Magnetic moments of Y5Ni2Sb (I4/mcm)

The starting structure is Materials Project mp-1207758.

Method
VASP relaxed the atoms and the lattice in PBE, with PBE PAW potentials (Ni_pv, Y_sv, Sb), a 520 eV cutoff, Gaussian smearing of 0.1 eV and 5×5×5 k-points along the computed cell's own vectors. The spins are collinear and spin–orbit coupling is left out, so no moment has an orbital part. An atom's moment is the part within a sphere round it, so the atoms' moments needn't add up to the cell's.

Computing times, on virtual CPUs of a shared server
Method | k-points | Work | Runs | Total CPU time
PBE (VASP) | 5×5×5 | 1 cell of 16 atoms, relaxed | 4 | 5.3 h
A total includes any relaxation, mostly from another method's geometry, and further runs for band edges, spin states, other properties or references, whose cells and meshes can differ.

The PBE formation energy is against the pure elements, each relaxed by the same method, and has no fitted corrections. In a test on known compounds, such values lay typically 0.05 eV per atom from measured enthalpies, and over 0.18 in one case of ten. It doesn't show whether the crystal is stable against other compounds.

Results
Property | Method and value
Net spin moment of the 16-atom cell | PBE gives 0.00 μB
Formation energy | PBE gives −0.548 eV/atom
Volume | PBE gives 24.48 Å³ per atom

In PBE the state given has no atom with a moment of 0.1 μB or more, and no gap or one of under 0.1 eV. Its spins started with sizes of 1.5 μB on Ni. The crystal was first relaxed from a start with parallel spins, and two other patterns of signs were then tried at that geometry. Both ended with much the same moments as the first. An order that wasn't tried may lie lower. The relaxation kept the symmetry of the atoms and their starting spins. Any distortions of under 0.02 Å were then averaged out.

Structure
The crystal is tetragonal, I4/mcm (No. 140), with a = 7.653 Å, c = 13.375 Å. These and the sites are of the conventional cell, and the computed one has 16 atoms.

Element | Site | Position | Spin moment in PBE (μB)
Ni | 8h | 0.1304, 0.3696, 0 | 0.00
Y | 4c | 0, 0, 0 | 0.00
Y | 16l | 0.3428, 0.1572, 0.1373 | 0.00
Sb | 4a | 0, 0, 1/4 | 0.00